Relaxed structures from a DFT study of F on O's site in SiO2 (P3221)

They can include metastable forms and reference structures, such as a clean host or a free molecule. Learned potentials proposed many of the starting structures, and made any amorphous part.

A periodic cell (FO47Si24, charge +1), relaxed in r2SCAN:
72
Lattice="-4.9196 -8.521 0 -9.8392 0 0 0 0 -10.8317" pbc="T T T"
O -11.965 -6.024 -10.228
O -7.09 -5.97 -10.193
O -9.503 -1.765 -10.194
O -4.609 -1.773 -10.223
O -9.514 -6.756 -9.653
O -2.123 -2.512 -9.703
O -4.578 -6.676 -9.622
O -7.048 -2.548 -9.649
Si -6.077 -6.584 -9.14
Si -3.575 -2.238 -9.083
Si -10.99 -6.527 -9.035
Si -8.517 -2.292 -9.025
O -11.529 -7.914 -8.417
O -9.05 -3.672 -8.379
O -4.105 -3.633 -8.41
O -6.583 -7.8 -8.273
O -10.953 -5.409 -7.87
F -5.997 -5.294 -7.929
O -8.447 -1.178 -7.854
O -3.508 -1.133 -7.908
Si -7.557 -8.519 -7.169
Si -10.011 -4.271 -7.22
Si -4.959 -4.12 -7.168
Si -7.526 -0.011 -7.239
O -13.4 -7.392 -6.607
O -10.946 -3.116 -6.592
O -5.995 -3.085 -6.575
O -8.53 -7.404 -6.548
O -4.17 -4.941 -6.076
O -6.579 -0.587 -6.058
O -9.086 -4.897 -6.048
O -1.683 -0.619 -6.036
Si -13.446 -6.317 -5.408
Si -8.569 -6.272 -5.384
Si -10.986 -2.01 -5.41
Si -6.063 -1.951 -5.385
O -7.073 -6.055 -4.812
O -11.992 -6.043 -4.785
O -9.516 -1.779 -4.797
O -4.582 -1.748 -4.787
O -4.619 -6.785 -4.25
O -9.539 -6.761 -4.192
O -7.055 -2.483 -4.238
O -2.142 -2.509 -4.239
Si -11.015 -6.525 -3.583
Si -6.088 -6.546 -3.623
Si -8.533 -2.279 -3.615
Si -3.6 -2.264 -3.598
O -6.609 -7.932 -2.986
O -9.045 -3.682 -3.007
O -4.165 -3.654 -3.01
O -11.56 -7.899 -2.942
O -6.024 -5.426 -2.458
O -10.968 -5.389 -2.434
O -8.492 -1.173 -2.437
O -3.538 -1.171 -2.407
Si -5.09 -4.269 -1.835
Si -10.003 -4.245 -1.833
Si -7.568 -0.025 -1.787
Si -2.609 -0.002 -1.797
O -8.45 -7.354 -1.171
O -10.904 -3.052 -1.228
O -6.021 -3.13 -1.179
O -13.442 -7.417 -1.127
O -4.141 -4.878 -0.669
O -9.091 -4.852 -0.638
O -6.631 -0.635 -0.62
O -1.669 -0.569 -0.599
Si -13.424 -6.241 -0.029
Si -8.568 -6.236 -0.019
Si -10.957 -1.979 -0.027
Si -6.083 -2.019 -0.008

A periodic cell (FO47Si24, charge -1), relaxed in r2SCAN:
72
Lattice="-4.9196 -8.521 0 -9.8392 0 0 0 0 -10.8317" pbc="T T T"
Si -8.397 -6.206 -10.75
Si -6.026 -2.044 -10.824
O -11.873 -6.154 -10.317
O -9.513 -1.841 -10.179
O -4.588 -1.738 -10.173
O -6.966 -5.852 -10.111
O -4.532 -6.787 -9.74
O -7.054 -2.56 -9.686
O -2.149 -2.649 -9.734
O -9.417 -6.68 -9.581
Si -10.932 -6.52 -9.053
Si -8.495 -2.297 -9.011
Si -3.569 -2.293 -9.02
Si -5.838 -6.2 -8.927
O -11.43 -7.898 -8.377
O -4.144 -3.642 -8.394
O -9.04 -3.644 -8.316
O -6.444 -7.557 -8.204
O -3.302 -1.044 -8.016
O -11 -5.343 -7.945
O -8.4 -1.135 -7.897
Si -5.331 -4.381 -7.399
Si -12.417 -8.492 -7.236
Si -7.427 -8.387 -7.248
Si -10.07 -4.241 -7.218
F -6.867 -4.956 -6.9
O -5.823 -2.864 -6.802
O -13.388 -7.349 -6.66
O -8.496 -7.377 -6.571
O -11.001 -3.058 -6.63
O -4.377 -4.939 -6.143
O -1.633 -0.538 -6.05
O -9.29 -4.908 -5.974
O -6.633 -0.537 -5.998
Si -3.745 -6.25 -5.489
Si -6.038 -1.967 -5.51
Si -8.634 -6.271 -5.403
Si -1.173 -1.955 -5.444
O -12.158 -5.985 -4.752
O -9.532 -1.82 -4.817
O -4.648 -1.679 -4.729
O -7.259 -6.049 -4.599
O -4.736 -6.849 -4.352
O -7.065 -2.599 -4.405
O -9.679 -6.854 -4.315
O -2.173 -2.425 -4.264
Si -11.104 -6.545 -3.656
Si -8.496 -2.363 -3.703
Si -6.126 -6.572 -3.593
Si -3.632 -2.218 -3.607
O -11.578 -7.943 -3.011
O -9.017 -3.745 -3.048
O -4.128 -3.636 -3.016
O -6.576 -7.963 -2.912
O -10.93 -5.446 -2.475
O -8.415 -1.276 -2.502
O -5.934 -5.46 -2.434
O -3.554 -1.153 -2.382
Si -9.945 -4.328 -1.855
Si -4.994 -4.304 -1.827
Si -7.537 -0.095 -1.845
Si -2.581 -0.037 -1.732
O -13.403 -7.479 -1.211
O -10.848 -3.151 -1.225
O -5.922 -3.184 -1.134
O -8.346 -7.382 -1.035
O -9.005 -4.909 -0.677
O -3.983 -4.926 -0.733
O -6.588 -0.692 -0.679
O -1.639 -0.693 -0.606
Si -13.372 -6.329 -0.068
Si -10.961 -2.093 -0.008

A periodic cell (FO47Si24, atomic moments summing to 0.5 μB), relaxed in r2SCAN:
72
Lattice="-4.9196 -8.521 0 -9.8392 0 0 0 0 -10.8317" pbc="T T T"
Si -8.494 -6.33 -10.831
O -7.005 -6.193 -10.226
O -11.863 -5.907 -10.242
O -9.576 -1.778 -10.206
O -4.613 -1.766 -10.194
Si -5.923 -7.299 -9.674
O -2.168 -2.581 -9.665
O -7.091 -2.451 -9.666
O -9.485 -6.768 -9.632
O -4.452 -6.585 -9.61
Si -10.951 -6.479 -9.031
Si -3.613 -2.256 -9.023
Si -8.553 -2.226 -9.029
O -11.564 -7.844 -8.428
O -9.051 -3.603 -8.36
O -4.183 -3.601 -8.337
O -6.37 -7.921 -8.247
O -8.506 -1.078 -7.89
O -3.478 -1.09 -7.914
O -10.902 -5.386 -7.843
F -6.093 -5.271 -7.742
Si -12.497 -8.444 -7.251
Si -7.458 -8.495 -7.214
Si -9.983 -4.231 -7.2
Si -5.117 -4.173 -7.16
O -13.423 -7.3 -6.599
O -8.403 -7.317 -6.65
O -10.936 -3.093 -6.568
O -6.089 -3.03 -6.586
O -6.642 -0.526 -6.073
O -9.057 -4.845 -6.027
O -4.216 -4.829 -5.997
O -1.732 -0.616 -5.968
Si -8.527 -6.253 -5.444
Si -3.657 -6.225 -5.397
Si -1.183 -2.006 -5.375
Si -6.115 -1.903 -5.428
O -4.613 -1.727 -4.873
O -12.03 -5.992 -4.762
O -7.097 -6.006 -4.739
O -9.566 -1.769 -4.728
O -9.563 -6.833 -4.345
O -4.642 -6.771 -4.234
O -2.191 -2.545 -4.23
O -7.071 -2.388 -4.22
Si -10.993 -6.557 -3.656
Si -3.682 -2.282 -3.675
Si -6.103 -6.548 -3.584
Si -8.54 -2.233 -3.571
O -4.267 -3.654 -3.068
O -11.543 -7.933 -3.018
O -6.653 -7.939 -2.977
O -8.995 -3.647 -2.945
O -10.828 -5.477 -2.469
O -3.676 -1.163 -2.514
O -6.018 -5.465 -2.382
O -8.511 -1.118 -2.396
Si -2.696 -0.075 -1.856
Si -12.447 -8.502 -1.803
Si -9.913 -4.333 -1.805
Si -5.095 -4.265 -1.82
O -8.523 -7.465 -1.156
O -6.027 -3.131 -1.151
O -13.318 -7.312 -1.147
O -10.902 -3.254 -1.142
O -1.782 -0.807 -0.75
O -4.05 -4.8 -0.706
O -6.572 -0.606 -0.66
O -8.958 -4.931 -0.648
Si -13.334 -6.148 -0.017
Si -11.02 -2.109 -0.022
Si -6.075 -1.992 -0.004

A periodic cell (FO47Si24, atomic moments summing to 0.5 μB), relaxed in r2SCAN:
72
Lattice="-4.9196 -8.521 0 -9.8392 0 0 0 0 -10.8317" pbc="T T T"
Si -8.481 -6.295 -10.825
Si -10.987 -2.063 -10.807
O -7.002 -6.112 -10.208
O -11.968 -6.03 -10.24
O -4.611 -1.778 -10.223
O -9.554 -1.796 -10.127
O -4.535 -7.09 -9.941
O -9.505 -6.771 -9.666
O -2.189 -2.619 -9.691
O -7.066 -2.444 -9.641
Si -5.907 -6.718 -9.149
Si -10.976 -6.517 -9.057
Si -3.643 -2.327 -9.052
Si -8.518 -2.237 -8.974
O -6.53 -8.059 -8.455
O -11.514 -7.886 -8.394
O -4.271 -3.694 -8.418
O -9.013 -3.629 -8.336
O -10.922 -5.384 -7.905
O -3.527 -1.216 -7.879
O -8.438 -1.122 -7.8
F -6.461 -4.918 -7.4
Si -2.586 -0.049 -7.272
Si -12.47 -8.43 -7.209
Si -9.99 -4.262 -7.22
Si -5.146 -4.053 -7.108
O -8.406 -7.362 -6.687
O -13.432 -7.249 -6.666
O -10.951 -3.131 -6.586
O -5.817 -2.716 -6.562
O -9.082 -4.896 -6.047
O -4.242 -4.81 -6.014
O -1.708 -0.636 -6.046
O -6.656 -0.38 -5.939
Si -8.529 -6.297 -5.473
Si -3.661 -6.206 -5.428
Si -1.197 -2.025 -5.409
Si -6.06 -1.741 -5.313
O -7.102 -6.079 -4.762
O -12.04 -5.99 -4.771
O -9.586 -1.791 -4.75
O -4.638 -1.531 -4.596
O -9.563 -6.833 -4.36
O -4.641 -6.781 -4.281
O -2.223 -2.539 -4.271
O -7.085 -2.431 -4.273
Si -10.989 -6.559 -3.672
Si -6.091 -6.572 -3.605
Si -8.548 -2.272 -3.612
Si -3.638 -2.253 -3.552
O -11.456 -7.992 -3.083
O -6.576 -7.968 -2.951
O -9.013 -3.678 -2.976
O -4.225 -3.65 -2.996
O -10.854 -5.472 -2.474
O -6.03 -5.453 -2.438
O -8.478 -1.157 -2.443
O -3.478 -1.244 -2.312
Si -7.48 -0.018 -1.892
Si -9.943 -4.311 -1.812
Si -5.115 -4.288 -1.8
Si -2.567 -0.045 -1.753
O -13.25 -7.275 -1.39
O -8.444 -7.415 -1.16
O -10.874 -3.157 -1.167
O -6.054 -3.151 -1.145
O -6.588 -0.617 -0.683
O -9.002 -4.911 -0.641
O -4.159 -4.893 -0.638
O -1.639 -0.649 -0.58
Si -13.392 -6.299 -0.119
Si -6.084 -1.997 -0.01

A periodic cell (FO47Si24, charge -1), relaxed in r2SCAN:
72
Lattice="-4.9196 -8.521 0 -9.8392 0 0 0 0 -10.8317" pbc="T T T"
Si -8.388 -6.195 -10.78
Si -11.002 -2.136 -10.827
O -11.848 -6.117 -10.299
O -6.96 -5.81 -10.152
O -9.543 -1.899 -10.185
O -4.576 -1.67 -10.189
O -4.517 -6.697 -9.721
O -2.179 -2.661 -9.696
O -7.045 -2.505 -9.706
O -9.393 -6.694 -9.607
Si -10.895 -6.504 -9.05
Si -8.486 -2.276 -9.022
Si -3.6 -2.255 -9.011
Si -5.866 -6.161 -8.946
O -11.409 -7.872 -8.363
O -4.245 -3.569 -8.391
O -6.459 -7.546 -8.271
O -8.947 -3.632 -8.277
O -3.317 -1.02 -7.995
O -10.926 -5.324 -7.943
O -8.429 -1.073 -7.95
Si -5.364 -4.382 -7.376
Si -12.429 -8.466 -7.251
Si -7.411 -8.357 -7.265
Si -10.012 -4.219 -7.204
O -5.999 -2.928 -6.785
O -13.383 -7.311 -6.672
F -6.747 -5.167 -6.692
O -8.45 -7.339 -6.565
O -10.947 -3.023 -6.649
O -4.285 -4.857 -6.194
O -1.59 -0.502 -6.085
O -6.676 -0.556 -6.013
O -9.258 -4.875 -5.94
Si -3.754 -6.198 -5.517
Si -6.094 -1.983 -5.506
Si -1.146 -1.918 -5.466
Si -8.647 -6.265 -5.378
O -9.518 -1.775 -4.811
O -4.655 -1.724 -4.808
O -12.2 -5.938 -4.73
O -9.771 -6.908 -4.407
O -4.808 -6.778 -4.436
O -7.379 -6.052 -4.417
O -7.071 -2.553 -4.325
O -2.165 -2.39 -4.305
Si -11.144 -6.56 -3.678
Si -8.525 -2.331 -3.664
Si -3.63 -2.193 -3.661
Si -6.129 -6.551 -3.555
O -11.662 -7.953 -3.054
O -9.077 -3.716 -3.045
O -4.1 -3.599 -3.022
O -6.467 -7.971 -2.865
O -10.912 -5.498 -2.474
O -3.561 -1.083 -2.475
O -5.877 -5.442 -2.407
O -8.475 -1.263 -2.441
Si -9.976 -4.341 -1.855
Si -4.954 -4.263 -1.823
Si -7.572 -0.071 -1.835
Si -2.56 -0.036 -1.753
O -13.4 -7.435 -1.184
O -10.919 -3.204 -1.205
O -8.312 -7.358 -1.075
O -5.889 -3.143 -1.139
O -9.012 -4.896 -0.685
O -3.934 -4.866 -0.727
O -6.576 -0.65 -0.701
O -1.692 -0.744 -0.6
Si -13.347 -6.272 -0.053
Si -6.01 -1.995 -0.007

A periodic cell (FO107Si54, charge +1), relaxed in r2SCAN:
162
Lattice="7.3794 -4.2605 -10.8317 0 8.521 -10.8317 7.3794 4.2605 10.8317" pbc="T T T"
O 8.747 5.39 -17.421
O 5.695 3.652 -16.858
Si 6.23 2.258 -16.231
O 7.693 2.505 -15.604
O 7.681 5.998 -15.073
Si 8.695 2 -14.439
Si 6.218 6.247 -14.434
Si 11.155 6.255 -14.433
O 8.161 0.614 -13.806
O 5.684 4.87 -13.797
O 10.62 4.873 -13.804
O 8.753 3.111 -13.266
O 6.281 7.376 -13.284
O 11.212 7.376 -13.268
Si 7.223 0.009 -12.643
Si 4.744 4.261 -12.628
Si 9.687 4.263 -12.633
O 6.284 1.149 -11.999
O 3.818 5.417 -11.997
O 8.752 5.411 -11.997
O 8.161 -0.593 -11.461
O 5.675 3.647 -11.455
O 10.625 3.656 -11.463
O 3.23 7.915 -11.451
O 8.155 7.91 -11.472
O 13.079 7.924 -11.447
Si 6.217 2.266 -10.834
Si 3.765 6.528 -10.823
Si 8.685 6.529 -10.831
O 7.686 2.504 -10.204
O 5.229 6.764 -10.192
O 10.15 6.769 -10.194
O 5.238 1.741 -9.653
O 10.16 1.769 -9.672
O 2.771 6.015 -9.656
O 7.691 6.024 -9.66
O 12.615 6.028 -9.657
O 7.716 -2.436 -9.632
Si 6.223 -2.349 -9.136
Si 8.706 2.037 -9.055
Si 3.769 1.993 -9.02
Si 1.308 6.248 -9.026
Si 6.228 6.261 -9.024
Si 11.15 6.261 -9.032
O 8.174 0.626 -8.405
O 5.703 4.873 -8.389
O 10.62 4.884 -8.382
O 3.24 9.134 -8.393
O 8.161 9.132 -8.383
O 13.103 9.217 -8.276
F 6.308 -1.056 -7.929
O 3.839 3.105 -7.852
O 8.753 3.114 -7.858
O 1.371 7.369 -7.861
O 6.287 7.373 -7.852
O 11.229 7.397 -7.879
Si 7.33 0.127 -7.163
Si 4.761 4.269 -7.224
Si 9.688 4.271 -7.212
Si 2.318 8.505 -7.226
Si 7.222 8.522 -7.214
Si 12.117 8.52 -7.164
O 11.199 1.148 -6.577
O 6.287 1.155 -6.568
O 3.828 5.415 -6.585
O 8.748 5.414 -6.579
O 13.667 5.419 -6.58
O 6.292 9.678 -6.581
O 11.175 9.666 -6.552
O 8.128 -0.683 -6.076
O 3.243 -0.611 -6.045
O 10.615 3.65 -6.046
O 0.775 3.655 -6.045
O 5.696 3.657 -6.049
O 3.246 7.911 -6.048
O 8.16 7.914 -6.045
Si 8.694 -2.054 -5.394
Si 3.747 -1.992 -5.385
Si 1.306 2.272 -5.412
Si 6.21 2.295 -5.382
Si 11.148 2.268 -5.409
Si 3.775 6.526 -5.41
Si 8.687 6.53 -5.408
O 5.237 -1.774 -4.795
O 10.144 -1.767 -4.772
O 2.769 2.505 -4.774
O 7.688 2.49 -4.78
O 12.609 2.499 -4.771
O 5.237 6.76 -4.777
O 10.156 6.765 -4.781
O 5.215 1.756 -4.241
O 10.145 1.759 -4.245
O 2.776 6.023 -4.243
O 7.696 6.021 -4.237
O 12.611 6.017 -4.233
O 5.234 10.285 -4.241
O 10.15 10.301 -4.203
Si 3.75 1.998 -3.596
Si 8.688 1.996 -3.601
Si 13.609 1.995 -3.605
Si 6.231 6.255 -3.604
Si 11.143 6.256 -3.606
Si 8.673 10.524 -3.586
O 3.222 0.615 -2.957
O 8.154 0.608 -2.98
O 13.085 0.611 -2.964
O 5.702 4.864 -2.977
O 10.61 4.871 -2.974
O 8.151 9.136 -2.961
O 3.824 3.112 -2.429
O 8.743 3.11 -2.433
O 13.673 3.107 -2.429
O 6.286 7.366 -2.43
O 11.195 7.368 -2.433
O 8.725 11.642 -2.419
Si 2.294 -0.003 -1.788
Si 7.218 -0.001 -1.806
Si 12.149 0.001 -1.802
Si 4.77 4.261 -1.802
Si 9.667 4.275 -1.807
Si 7.218 8.518 -1.795
O 6.289 1.153 -1.172
O 11.219 1.157 -1.16
O 3.837 5.414 -1.17
O 8.736 5.42 -1.168
O 6.282 9.674 -1.165
O 1.359 1.151 -1.137
O 5.701 3.65 -0.631
O 10.605 3.66 -0.632
O 8.152 7.915 -0.62
Si 1.348 2.299 -0.013
Si 6.233 2.266 0
Si 11.105 2.272 -0.009
Si 3.789 6.534 -0.008
Si 8.684 6.529 0.01
Si 6.23 10.784 0.003
O 2.789 2.518 0.648
O 7.699 2.497 0.634
O 10.155 6.749 0.64
O 5.245 6.766 0.637
O 7.688 11.031 0.644
O 12.586 2.526 0.653
O 5.243 1.76 1.177
O 10.152 1.765 1.184
O 7.698 6.02 1.186
Si 3.787 1.996 1.817
Si 8.679 1.997 1.817
Si 6.232 6.259 1.814
O 5.698 4.876 2.449
O 8.154 9.129 2.443
O 10.641 4.863 2.461
O 3.829 3.114 2.982
O 8.747 3.117 2.979
O 6.283 7.375 2.983
Si 4.767 4.265 3.62
Si 9.68 4.264 3.621
Si 7.219 8.525 3.616
O 8.751 5.418 4.25
O 5.698 3.655 4.79
Si 6.231 2.27 5.422
O 7.694 2.505 6.062
O 7.693 6.025 6.592

A periodic cell (FO107Si54, charge -1), relaxed in r2SCAN:
162
Lattice="7.3794 -4.2605 -10.8317 0 8.521 -10.8317 7.3794 4.2605 10.8317" pbc="T T T"
O 5.867 5.216 -19.024
O 8.769 5.425 -17.418
O 5.714 3.724 -16.862
Si 6.219 2.325 -16.254
O 7.688 2.535 -15.623
O 7.594 5.972 -15.123
Si 8.676 2.031 -14.451
Si 6.19 6.228 -14.381
Si 11.037 6.352 -14.443
O 8.141 0.645 -13.829
O 10.563 4.951 -13.792
O 5.733 4.825 -13.727
O 8.731 3.142 -13.279
O 11.164 7.459 -13.262
O 6.351 7.325 -13.202
Si 7.25 0.017 -12.635
Si 4.76 4.231 -12.588
Si 9.669 4.28 -12.627
O 6.325 1.149 -11.96
O 3.829 5.395 -11.975
O 8.752 5.417 -11.945
O 8.247 -0.602 -11.529
O 10.619 3.619 -11.501
O 3.262 7.904 -11.49
O 13.099 7.88 -11.48
O 5.661 3.619 -11.399
O 8.214 7.94 -11.442
Si 6.227 2.244 -10.773
Si 3.781 6.53 -10.827
Si 8.717 6.551 -10.796
O 5.243 6.768 -10.187
O 10.179 6.787 -10.167
O 7.673 2.525 -10.136
O 7.744 -2.513 -9.751
O 10.129 1.729 -9.689
O 12.639 5.991 -9.675
O 5.206 1.708 -9.639
O 2.791 6.035 -9.65
O 7.71 6.065 -9.629
Si 8.675 1.949 -8.987
Si 3.767 1.993 -8.973
Si 1.328 6.271 -9.017
Si 6.24 6.287 -9.008
Si 11.215 6.341 -9.006
Si 6.447 -1.936 -8.912
O 8.143 0.567 -8.403
O 5.725 4.909 -8.355
O 3.269 9.156 -8.39
O 8.181 9.177 -8.364
O 10.675 5.005 -8.287
O 11.385 7.562 -7.972
O 8.841 3.137 -7.888
O 1.394 7.398 -7.863
O 6.292 7.422 -7.859
O 3.855 3.146 -7.845
Si 6.952 -0.142 -7.383
Si 4.778 4.296 -7.194
Si 9.708 4.297 -7.205
Si 2.323 8.552 -7.224
Si 7.229 8.562 -7.21
Si 12.244 8.706 -7.212
F 5.427 -0.722 -6.858
O 6.463 1.384 -6.805
O 11.19 1.183 -6.584
O 8.737 5.423 -6.568
O 3.818 5.452 -6.597
O 13.658 5.471 -6.597
O 6.278 9.693 -6.566
O 11.19 9.725 -6.542
O 7.926 -0.673 -6.133
O 0.737 3.695 -6.016
O 5.68 3.727 -5.986
O 10.626 3.687 -6.019
O 3.255 7.944 -6.049
O 8.152 7.928 -6.042
Si 8.565 -1.961 -5.451
Si 6.264 2.283 -5.509
Si 3.696 -1.964 -5.359
Si 1.277 2.3 -5.404
Si 11.13 2.286 -5.403
Si 8.677 6.543 -5.404
Si 3.765 6.554 -5.416
O 2.753 2.497 -4.79
O 12.594 2.508 -4.759
O 5.226 6.769 -4.766
O 10.138 6.77 -4.761
O 9.997 -1.655 -4.738
O 7.659 2.552 -4.725
O 5.071 -1.756 -4.559
O 5.225 1.687 -4.395
O 12.605 6.064 -4.254
O 10.054 10.199 -4.26
O 5.097 10.345 -4.29
O 10.13 1.776 -4.243
O 7.685 6.04 -4.235
O 2.763 6.056 -4.248
Si 3.805 1.95 -3.683
Si 8.67 2.015 -3.596
Si 13.596 2.02 -3.588
Si 6.219 6.245 -3.603
Si 11.144 6.264 -3.601
Si 8.631 10.497 -3.596
O 3.278 0.572 -3.022
O 8.159 0.62 -2.964
O 5.714 4.852 -2.981
O 10.63 4.87 -2.968
O 8.111 9.104 -2.973
O 13.073 0.638 -2.947
O 3.902 3.055 -2.497
O 8.784 3.101 -2.399
O 13.667 3.142 -2.428
O 6.269 7.336 -2.41
O 11.198 7.356 -2.41
O 8.758 11.612 -2.432
Si 2.337 -0.013 -1.843
Si 7.256 -0.006 -1.78
Si 12.151 0.034 -1.764
Si 4.782 4.223 -1.822
Si 9.721 4.256 -1.775
Si 7.209 8.488 -1.789
O 1.424 1.163 -1.238
O 3.841 5.369 -1.181
O 6.289 9.65 -1.166
O 6.3 1.13 -1.148
O 8.776 5.404 -1.142
O 11.309 1.201 -1.046
O 5.719 3.632 -0.643
O 10.672 3.684 -0.603
O 8.165 7.897 -0.628
Si 1.368 2.265 -0.052
Si 6.26 2.26 0.007
Si 3.747 6.493 -0.015
Si 8.694 6.519 0.024
Si 6.251 10.769 -0.005
Si 11.252 2.347 0.105
O 2.849 2.478 0.566
O 7.737 2.493 0.611
O 5.205 6.764 0.631
O 7.713 11.004 0.631
O 10.14 6.755 0.692
O 12.682 2.667 0.758
O 5.285 1.781 1.207
O 10.206 1.847 1.243
O 7.669 6.033 1.175
Si 3.795 2.014 1.79
Si 8.714 2.037 1.82
Si 6.209 6.291 1.805
O 5.686 4.913 2.451
O 10.6 4.899 2.538
O 8.179 9.156 2.47
O 3.818 3.146 2.944
O 8.684 3.171 2.97
O 6.28 7.422 2.962
Si 4.737 4.295 3.601
Si 7.21 8.564 3.622
Si 9.613 4.292 3.666
O 8.668 5.474 4.233
O 5.672 3.68 4.766
O 10.398 3.658 4.921
Si 6.161 2.294 5.425
O 7.594 2.517 6.121
O 7.677 6.047 6.605

A periodic cell (FO107Si54, atomic moments summing to 0.5 μB), relaxed in r2SCAN:
162
Lattice="7.3794 -4.2605 -10.8317 0 8.521 -10.8317 7.3794 4.2605 10.8317" pbc="T T T"
O 5.885 4.898 -19.063
O 8.729 5.414 -17.456
O 5.662 3.637 -16.812
Si 6.225 2.253 -16.225
O 7.696 2.507 -15.617
O 7.692 6.006 -15.092
Si 8.69 1.993 -14.453
Si 11.122 6.222 -14.494
Si 6.236 6.244 -14.439
O 8.147 0.602 -13.847
O 10.608 4.84 -13.838
O 5.709 4.86 -13.804
O 11.127 7.365 -13.356
O 8.75 3.088 -13.264
O 6.311 7.356 -13.266
Si 7.255 -0.007 -12.644
Si 4.778 4.244 -12.636
Si 9.693 4.241 -12.644
O 6.316 1.128 -11.991
O 3.847 5.392 -11.996
O 8.772 5.4 -12.005
O 13.012 7.753 -11.587
O 8.259 -0.574 -11.513
O 5.718 3.631 -11.472
O 10.636 3.637 -11.477
O 3.269 7.898 -11.471
O 8.187 7.9 -11.474
Si 6.25 2.25 -10.831
Si 3.785 6.512 -10.833
Si 8.712 6.516 -10.837
O 7.713 2.5 -10.199
O 5.245 6.748 -10.191
O 10.173 6.752 -10.197
Si 6.351 -3.023 -9.66
O 5.259 1.761 -9.651
O 10.167 1.752 -9.66
O 2.773 6.012 -9.675
O 7.712 6.014 -9.669
O 12.627 5.974 -9.669
O 7.838 -2.344 -9.587
Si 3.8 1.997 -9.009
Si 8.704 1.998 -9.029
Si 1.307 6.253 -9.048
Si 6.253 6.254 -9.027
Si 11.177 6.266 -9.027
O 8.156 0.624 -8.377
O 5.727 4.875 -8.38
O 10.646 4.897 -8.365
O 8.189 9.135 -8.384
O 3.248 9.156 -8.415
O 8.776 3.116 -7.864
O 1.365 7.4 -7.913
O 6.319 7.375 -7.863
O 11.279 7.421 -7.904
O 3.863 3.116 -7.845
F 6.208 -0.989 -7.748
Si 2.299 8.539 -7.257
Si 7.229 0.078 -7.183
Si 4.778 4.282 -7.214
Si 9.705 4.264 -7.218
Si 7.251 8.523 -7.22
Si 12.201 8.545 -7.197
O 6.316 1.245 -6.567
O 11.238 1.156 -6.578
O 3.822 5.431 -6.611
O 8.761 5.409 -6.591
O 13.672 5.412 -6.577
O 6.315 9.671 -6.584
O 11.239 9.691 -6.599
O 3.227 7.92 -6.081
O 3.25 -0.602 -6.033
O 8.131 -0.609 -6.044
O 0.782 3.645 -6.045
O 5.703 3.714 -6.011
O 10.628 3.65 -6.043
O 8.178 7.905 -6.046
Si 3.781 -1.993 -5.417
Si 8.668 -2.01 -5.446
Si 1.31 2.261 -5.406
Si 6.24 2.334 -5.377
Si 11.164 2.269 -5.408
Si 3.762 6.541 -5.436
Si 8.699 6.515 -5.415
O 5.236 -1.755 -4.763
O 10.146 -1.799 -4.845
O 2.77 2.501 -4.765
O 12.618 2.519 -4.757
O 10.158 6.735 -4.765
O 5.229 6.755 -4.797
O 7.709 2.539 -4.749
O 10.16 1.75 -4.252
O 2.774 6.032 -4.261
O 7.69 5.989 -4.269
O 5.223 10.261 -4.262
O 10.158 10.271 -4.258
O 5.243 1.797 -4.227
O 12.625 5.984 -4.221
Si 3.771 2 -3.599
Si 8.706 1.988 -3.6
Si 13.611 1.987 -3.596
Si 6.226 6.224 -3.638
Si 11.159 6.233 -3.598
Si 8.706 10.511 -3.601
O 3.259 0.606 -2.973
O 8.166 0.597 -2.99
O 13.052 0.602 -2.988
O 5.694 4.844 -2.993
O 10.634 4.85 -2.961
O 8.191 9.117 -2.972
O 6.32 7.327 -2.464
O 3.824 3.102 -2.417
O 8.786 3.077 -2.411
O 13.701 3.079 -2.407
O 11.22 7.355 -2.436
O 8.772 11.633 -2.434
Si 12.089 -0.05 -1.865
Si 2.329 0.001 -1.795
Si 7.246 -0.012 -1.807
Si 4.779 4.245 -1.799
Si 9.73 4.221 -1.781
Si 7.264 8.463 -1.824
O 6.321 1.141 -1.163
O 11.175 1.082 -1.173
O 3.858 5.402 -1.161
O 6.301 9.568 -1.169
O 1.423 1.164 -1.134
O 8.789 5.35 -1.126
O 8.207 7.858 -0.663
O 5.73 3.637 -0.641
O 10.693 3.607 -0.638
Si 11.183 2.208 -0.006
Si 1.418 2.33 0
Si 6.271 2.26 0.004
Si 3.786 6.519 0.003
Si 8.724 6.492 0.014
Si 6.222 10.703 -0.035
O 12.667 2.361 0.612
O 7.737 2.502 0.63
O 2.896 2.557 0.597
O 5.246 6.757 0.644
O 7.682 10.983 0.6
O 10.18 6.752 0.652
O 10.183 1.746 1.176
O 5.299 1.755 1.196
O 7.711 6.022 1.182
Si 3.825 2.01 1.803
Si 8.724 1.995 1.808
Si 6.247 6.259 1.813
O 5.726 4.875 2.454
O 10.647 4.88 2.464
O 8.168 9.144 2.454
O 3.864 3.111 2.985
O 8.78 3.113 2.975
O 6.3 7.38 2.976
Si 4.792 4.264 3.623
Si 9.704 4.265 3.622
Si 7.232 8.527 3.619
O 8.758 5.408 4.255
O 5.72 3.65 4.795
Si 6.238 2.258 5.423
O 7.69 2.493 6.078
O 7.691 6.009 6.591
